Relaxed structures: In4Ga2P3As3

In In4Ga2P3As3, every P atom was replaced by N or Sb. Each began in the structure of In4Ga2P3As3, and the atoms and the lattice relaxed within its symmetry.

In4Ga2P3As3 (Cm), relaxed in PBE+D3(BJ) (CP2K):
{"group": "Cm", "cell": {"a": 18.177, "b": 4.151, "c": 8.264, "beta": 103.15}, "sites": [["As", "2a", 0.2482, 0.5, 0.6246], ["As", "2a", 0.4258, 0, 0.9663], ["As", "2a", 0.4271, 0, 0.4603], ["Ga", "2a", 0.0028, 0, 0.0029], ["Ga", "2a", 0.0047, 0, 0.5003], ["In", "2a", 0.1601, 0.5, 0.8356], ["In", "2a", 0.161, 0.5, 0.3252], ["In", "2a", 0.3326, 0, 0.1669], ["In", "2a", 0.338, 0, 0.6685], ["P", "2a", 0.075, 0, 0.7893], ["P", "2a", 0.0766, 0, 0.2862], ["P", "2a", 0.2482, 0.5, 0.1239]]}

In4Ga2N3As3 (Cm), relaxed in PBEsol (VASP):
{"group": "Cm", "cell": {"a": 17.07, "b": 3.862, "c": 7.22, "beta": 102.18}, "sites": [["As", "2a", 0.2485, 0.5, 0.6314], ["As", "2a", 0.4326, 0, 0.0055], ["As", "2a", 0.4381, 0, 0.4228], ["Ga", "2a", 0.02, 0, 0.0198], ["Ga", "2a", 0.0257, 0, 0.5078], ["In", "2a", 0.145, 0.5, 0.843], ["In", "2a", 0.1515, 0.5, 0.311], ["In", "2a", 0.2968, 0, 0.1435], ["In", "2a", 0.348, 0, 0.666], ["N", "2a", 0.0768, 0, 0.7974], ["N", "2a", 0.0853, 0, 0.2876], ["N", "2a", 0.2317, 0.5, 0.1141]]}

In4Ga2N3As3 (Cm), relaxed in PBE+D3(BJ) (CP2K):
{"group": "Cm", "cell": {"a": 17.214, "b": 3.887, "c": 7.285, "beta": 102.19}, "sites": [["As", "2a", 0.2485, 0.5, 0.6315], ["As", "2a", 0.4325, 0, 0.005], ["As", "2a", 0.4377, 0, 0.4234], ["Ga", "2a", 0.0197, 0, 0.0197], ["Ga", "2a", 0.0251, 0, 0.5072], ["In", "2a", 0.1452, 0.5, 0.8426], ["In", "2a", 0.1519, 0.5, 0.3115], ["In", "2a", 0.2975, 0, 0.1437], ["In", "2a", 0.3481, 0, 0.6666], ["N", "2a", 0.0767, 0, 0.7973], ["N", "2a", 0.0852, 0, 0.2875], ["N", "2a", 0.232, 0.5, 0.1141]]}

In4Ga2Sb3As3 (Cm), relaxed in PBEsol (VASP):
{"group": "Cm", "cell": {"a": 19.034, "b": 4.348, "c": 8.753, "beta": 103.29}, "sites": [["As", "2a", 0.2539, 0.5, 0.6265], ["As", "2a", 0.421, 0, 0.4649], ["As", "2a", 0.4232, 0, 0.9569], ["Ga", "2a", 0.4911, 0.5, 0.4986], ["Ga", "2a", 0.4947, 0.5, 0.9946], ["In", "2a", 0.1665, 0.5, 0.3449], ["In", "2a", 0.168, 0.5, 0.8225], ["In", "2a", 0.3365, 0, 0.6688], ["In", "2a", 0.3454, 0, 0.1717], ["Sb", "2a", 0.0721, 0, 0.29], ["Sb", "2a", 0.0748, 0, 0.7837], ["Sb", "2a", 0.2529, 0.5, 0.1269]]}

In4Ga2Sb3As3 (Cm), relaxed in PBE+D3(BJ) (CP2K):
{"group": "Cm", "cell": {"a": 19.166, "b": 4.375, "c": 8.807, "beta": 103.28}, "sites": [["As", "2a", 0.0766, 0.5, 0.0429], ["As", "2a", 0.0791, 0.5, 0.5353], ["As", "2a", 0.2458, 0, 0.373], ["Ga", "2a", 0.0054, 0, 0.0048], ["Ga", "2a", 0.0092, 0, 0.5023], ["In", "2a", 0.1545, 0.5, 0.8285], ["In", "2a", 0.1633, 0.5, 0.3308], ["In", "2a", 0.3322, 0, 0.1781], ["In", "2a", 0.3333, 0, 0.6543], ["Sb", "2a", 0.2473, 0, 0.8733], ["Sb", "2a", 0.4256, 0.5, 0.2167], ["Sb", "2a", 0.4277, 0.5, 0.7099]]}
